ZrPd2Zn3 (P4mm)

ZrPd2Zn3 was modelled from TiPd2Zn3 (P4mm) by replacing Ti by Zr.

Structure relaxed by r2SCAN in our DFT code. Relaxed separately: the hybrid HSE06 (our DFT code), PBEsol (our DFT code) and the machine-learned potential MACE-MPA-0.

Computing times, on virtual CPUs of a shared Intel Xeon server
Method | k-points | One run
r2SCAN (our DFT code) | 12×12×4 | 4.9 min on 1 CPU
PBEsol (our DFT code) | 12×12×4 | 2.8 min on 1 CPU
mBEEF (VASP) | 12×12×4 | not given
r2SCAN (our DFT code, second run) | 12×12×4 | 4.7 min on 1 CPU
HSE06 (our DFT code) | 10×10×3 | 2.4 min on 4 CPUs
MACE-MPA-0 | n/a | under 1 s on 1 CPU
One run is the wall time to compute the 6-atom cell from scratch, at fixed geometry with those k-points, plus any analysis of its bands, orbitals and charges, which differs between methods.

A machine-learned potential finds that this structure, once disturbed, distorts and gains at least 6 meV per atom. HSE06 tends to make a metal's bands too wide and its moments too large, so a GGA is often nearer to measurement. The density of states is a broadened average over interpolated bands, and can be 20% or more from the value at the Fermi level itself.

Property | Method and value
Formation energy (eV/atom) | r2SCAN gives −0.443, HSE06 gives −0.515, PBEsol gives −0.436, MACE-MPA-0 gives −0.447
Volume per atom (Å³) | r2SCAN gives 15.45, HSE06 gives 15.76, PBEsol gives 15.14, MACE-MPA-0 gives 15.94
Bulk modulus (GPa) | MACE-MPA-0 gives 103
Density of states at E_F (states/eV per atom) | r2SCAN gives 0.57, HSE06 gives 0.46, PBEsol gives 0.61
Highest phonon at Γ (cm⁻¹) | r2SCAN gives 196, PBEsol gives 200, MACE-MPA-0 gives 161

It has no band gap in r2SCAN. It has none in HSE06 either.

At 0 K, r2SCAN finds no imaginary vibration at the zone centre.

The crystal is tetragonal (P4mm). Its primitive cell in JSON:
{"lattice_angstrom": [[3.1647, 0.0, 0.0], [0.0, 3.1647, 0.0], [0.0, 0.0, 9.2569]], "species": ["Zr", "Zn", "Zn", "Zn", "Pd", "Pd"], "fractional": [[0.0, 0.0, 0.002], [0.0, 0.0, 0.6567], [0.5, 0.5, 0.2023], [0.5, 0.5, 0.5015], [0.0, 0.0, 0.3544], [0.5, 0.5, 0.8052]]}